Cubic PrFe4Sb12 from first principles

The starting structure is Materials Project mp-1188509.

Method
VASP relaxed the atoms and the lattice in PBE, with PBE PAW potentials (Fe_pv, Sb, Pr_3), a 520 eV cutoff, Gaussian smearing of 0.1 eV and 4×4×4 k-points along the computed cell's own vectors. The spins are collinear and spin–orbit coupling is left out, so no moment has an orbital part. An atom's moment is the part within a sphere round it, so the atoms' moments needn't add up to the cell's. In a test, a search of spin orders like the one below ended with antiparallel spins for three in four known antiferromagnets, and with parallel ones for seven in eight ferromagnets.

Computing times, on virtual CPUs of a shared server
Method | k-points | Work | Runs | Total CPU time
PBE (VASP) | 4×4×4 | 1 cell of 17 atoms, relaxed | 4 | 2.1 h
A total includes any relaxation, mostly from another method's geometry, and further runs for band edges, spin states, other properties or references, whose cells and meshes can differ.

The 4f electrons of Pr are frozen in the core, as in Pr³⁺, so no computed moment includes theirs. By Hund's rules the free ion has 3.2 μB, from spin and orbit together, and a crystal's field can lower that. The PBE formation energy is against the pure elements, each relaxed by the same method, and has no fitted corrections. In a test on known compounds, such values lay typically 0.05 eV per atom from measured enthalpies, and over 0.18 in one case of ten. It doesn't show whether the crystal is stable against other compounds.

Structure
The crystal is cubic, Im-3 (No. 204), with a = 9.185 Å. These and the sites are of the conventional cell, and the computed one has 17 atoms.

Element | Site | Position | Spin moment in PBE, without the 4f electrons of Pr (μB)
Fe | 8c | 1/4, 1/4, 1/4 | 0.34
Sb | 24g | 0, 0.3346, 0.1627 | −0.01
Pr | 2a | 0, 0, 0 | −0.06

Results
Net spin moment of the 17-atom cell, without the 4f electrons of Pr: PBE gives 0.97 μB
Formation energy: PBE gives −0.197 eV/atom
Volume: PBE gives 22.79 Å³ per atom

In PBE the state given has parallel spins, and no gap or one of under 0.1 eV. Its spins started with sizes of 3 μB on Fe. The crystal was first relaxed from a start with parallel spins, and two other patterns of signs were then tried at that geometry. The first state is the one given. The nearest other had antiparallel spins that cancel, and lay 8 meV per atom of Fe above it. So small a difference leaves the true order open. The relaxation kept the symmetry of the atoms and their starting spins. Any distortions of under 0.02 Å were then averaged out.

Experiment
The measured lattice constant a is 9.138 Å (Qiu et al., 2011), while PBE gives 9.185 Å.